Computed properties of SbGaBr6 (R-3)

SbGaBr6 was modelled from InGaF6 (R-3) by replacing In by Sb, then replacing F by Br.

The geometry is from r2SCAN (VASP, 520 eV cutoff) under symmetry constraints. Single-point runs followed with the hybrid HSE06 (VASP). Values from PBEsol (GPAW) follow a separate relaxation.

Computing times, on virtual CPUs of a shared AMD EPYC server
Method | k-points | One run
r2SCAN (VASP) | 4×4×4 | not given
r2SCAN (GPAW) | 4×4×4 | 8.4 min on 4 CPUs
PBEsol (GPAW) | 4×4×4 | 2.3 min on 2 CPUs
MS2 (VASP) | 4×4×4 | not given
MVS (VASP) | 4×4×4 | not given
B1WC (VASP) | 3×3×3 | not given
HSE06 (VASP) | 6×6×6 | not given
One run is the wall time to compute the 8-atom cell from scratch, at fixed geometry with those k-points, plus any analysis of its bands, orbitals and charges, which differs between methods. HSE06 (VASP) takes its exact exchange from every second k-point along each axis.

A machine-learned potential finds that this structure, once disturbed, distorts and gains at least 118 meV per atom. Spin-orbit coupling is left out of the properties listed below, though the crystal holds Sb. The formation energy's elemental references include the Br2 molecule.

The crystal is trigonal (R-3). Its primitive cell in JSON:
{"lattice_angstrom": [[3.3417, 1.9293, 6.0906], [-3.3417, 1.9293, 6.0906], [0.0, -3.8587, 6.0906]], "species": ["Br", "Br", "Br", "Br", "Br", "Br", "Ga", "Sb"], "fractional": [[0.1003, 0.4306, 0.731], [0.8997, 0.5694, 0.269], [0.4306, 0.731, 0.1003], [0.5694, 0.269, 0.8997], [0.731, 0.1003, 0.4306], [0.269, 0.8997, 0.5694], [0.5, 0.5, 0.5], [0.0, 0.0, 0.0]]}

Band gap (eV): r2SCAN gives 1.64, HSE06 gives 2.12, PBEsol gives 1.40
Formation energy (eV/atom): r2SCAN gives −0.818, PBEsol gives −0.778
Volume per atom (Å³): r2SCAN gives 29.45, PBEsol gives 28.62
Harmonic-mean electron mass (m_e): r2SCAN gives 0.964, PBEsol gives 1.195

In r2SCAN the gap is indirect; the valence edge is mainly Br p; the conduction edge is mainly Br p and Ga s. The machine-learned potential SevenNet-0 disagrees on the volume per atom, giving 32.11 Å³.

At 0 K, the machine-learned potential SevenNet-0 finds it unstable, with imaginary vibration at the zone centre (down to 28i cm⁻¹).